Relaxed structures: TiCl3

The amount of Sn in TiCl3 was varied, by putting it in place of one Ti atom in cells of 32 and 16 atoms. In each cell the atoms and the lattice relaxed.

TiCl3 (R-3), spin-polarized, relaxed in r2SCAN+D3(BJ) (VASP):
{"group": "R-3", "cell": {"a": 5.968, "c": 17.448}, "sites": [["Cl", "18f", 0.0004, 0.6584, 0.9199], ["Ti", "6c", 0, 0, 0.3334]]}

Sn substituting for Ti in TiCl3 (R-3), 12.5% Sn, spin-polarized, relaxed in r2SCAN+D3(BJ) (VASP):
{"group": "R3", "cell": {"a": 12.354, "c": 17.358}, "sites": [["Cl", "9b", 0.0033, 0.6766, 0.9228], ["Cl", "9b", 0.0045, 0.1666, 0.9194], ["Cl", "9b", 0.0062, 0.8364, 0.0818], ["Cl", "9b", 0.0115, 0.3418, 0.7443], ["Cl", "9b", 0.0192, 0.8249, 0.7471], ["Cl", "9b", 0.0256, 0.2, 0.5819], ["Cl", "9b", 0.169, 0.0125, 0.2565], ["Cl", "9b", 0.1709, 0.1535, 0.4135], ["Sn", "3a", 0, 0, 0.663], ["Ti", "3a", 0, 0, 0.3352], ["Ti", "9b", 0.0083, 0.5025, 0.6673], ["Ti", "9b", 0.1712, 0.8245, 0.666]]}

Sn substituting for Ti in TiCl3 (R-3), 12.5% Sn, spin-polarized, relaxed in rev-vdW-DF2 (VASP):
{"group": "R3", "cell": {"a": 12.249, "c": 17.357}, "sites": [["Cl", "9b", 0.0041, 0.6778, 0.9206], ["Cl", "9b", 0.0047, 0.1631, 0.9182], ["Cl", "9b", 0.0063, 0.8408, 0.0829], ["Cl", "9b", 0.0128, 0.3423, 0.746], ["Cl", "9b", 0.0163, 0.82, 0.7465], ["Cl", "9b", 0.024, 0.2013, 0.5821], ["Cl", "9b", 0.1682, 0.0108, 0.2572], ["Cl", "9b", 0.1711, 0.1539, 0.4137], ["Sn", "3a", 0, 0, 0.6629], ["Ti", "3a", 0, 0, 0.3357], ["Ti", "9b", 0.0116, 0.5041, 0.6673], ["Ti", "9b", 0.172, 0.822, 0.666]]}

Sn substituting for Ti in TiCl3 (R-3), 25% Sn, spin-polarized, relaxed in r2SCAN+D3(BJ) (VASP):
{"group": "R3", "cell": {"a": 6.39, "c": 34.214}, "sites": [["Cl", "9b", 0.0001, 0.3653, 0.5386], ["Cl", "9b", 0.0011, 0.6329, 0.4596], ["Cl", "9b", 0.0196, 0.6386, 0.9596], ["Cl", "9b", 0.07, 0.3481, 0.04], ["Sn", "3a", 0, 0, 0.6745], ["Ti", "3a", 0, 0, 0.1658], ["Ti", "3a", 0, 0, 0.3332], ["Ti", "3a", 0, 0, 0.8328]]}

Sn substituting for Ti in TiCl3 (R-3), 25% Sn, spin-polarized, relaxed in rev-vdW-DF2 (VASP):
{"group": "R3", "cell": {"a": 6.348, "c": 34.184}, "sites": [["Cl", "9b", 0.0002, 0.361, 0.5388], ["Cl", "9b", 0.0011, 0.6364, 0.4598], ["Cl", "9b", 0.0078, 0.7026, 0.2924], ["Cl", "9b", 0.0633, 0.3494, 0.0407], ["Sn", "3a", 0, 0, 0.6727], ["Ti", "3a", 0, 0, 0.1661], ["Ti", "3a", 0, 0, 0.3328], ["Ti", "3a", 0, 0, 0.833]]}
